Relaxed structures: GeSiO4

In GeSiO4, every Ge atom was replaced by Ti, Sn or Hf. Each began in the structure of GeSiO4, and the atoms and the lattice relaxed within its symmetry.

TiSiO4 (I-4), held on the lattice of GeSiO4, relaxed in PBEsol (VASP):
{"group": "I-4", "cell": {"a": 4.992, "c": 7.449}, "sites": [["O", "8g", 0.1426, 0.2315, 0.1204], ["Si", "2a", 0, 0, 0], ["Ti", "2c", 0, 0.5, 0.25]]}
